Tetragonal BeZnSnGeP4 from first principles

This crystal was modelled from BeZnSn2P4 (I-4; itself made from ZnSnP2 by substitution) by replacing 50% of the Sn by Ge in an ordered pattern.

The geometry is from PBEsol (our DFT code, 420 eV cutoff) under symmetry constraints. Single-point runs followed with the hybrid HSE06@PBE (GPAW) and GLLB-SC (GPAW). Values from the machine-learned potential MACE-MPA-0 follow a separate relaxation.

Computing times, on virtual CPUs of a shared Intel Xeon (Granite Rapids) server
Method | k-points | One run
PBEsol (our DFT code) | 6×6×6 | not given
GLLB-SC (GPAW) | 6×6×6 | 2.4 min on 1 CPU
HSE06@PBE (GPAW) | 3×3×3 | 53 s on 2 CPUs
MACE-MPA-0 | n/a | under 1 s on 1 CPU
One run is the wall time to compute the 8-atom cell from scratch, at fixed geometry with those k-points, plus any analysis of its bands, orbitals and charges, which differs between methods.

The formation energy's elemental references include orthorhombic P. In PBEsol, the conduction edge lies off the points of symmetry and was only roughly located, which at times puts the electron mass 10% or more off.

Band gap (eV): PBEsol gives 0.99, HSE06@PBE gives 1.77, GLLB-SC gives 1.79
Formation energy (eV/atom): PBEsol gives −0.225, MACE-MPA-0 gives −0.230
Volume per atom (Å³): PBEsol gives 19.59, MACE-MPA-0 gives 20.38
Bulk modulus (GPa): PBEsol gives 81, MACE-MPA-0 gives 76
Harmonic-mean electron mass (m_e): PBEsol gives 0.438, GLLB-SC gives 0.459
Harmonic-mean hole mass (m_e): PBEsol gives 0.22, GLLB-SC gives 0.25

In PBEsol the gap is indirect; the valence edge is mainly P p; the conduction edge is mainly P p and Sn s.

At 0 K, PBEsol finds no imaginary vibration at the zone centre.

The crystal is tetragonal (I-4). Its primitive cell in POSCAR format:
BeZnSnGeP4
1.0
-2.6992 2.6992 5.3783
2.6992 -2.6992 5.3783
2.6992 2.6992 -5.3783
Be P Zn Ge Sn
1 4 1 1 1
Direct
0 0 0
0.3459 0.3485 0.4445
0.6515 0.096 0.9974
0.0986 0.6541 0.0026
0.904 0.9014 0.5555
0.75 0.25 0.5
0.25 0.75 0.5
0.5 0.5 0

Be has 4 P at 2.16 Å; Zn has 4 P at 2.35 Å; Sn has 4 P at 2.51 Å.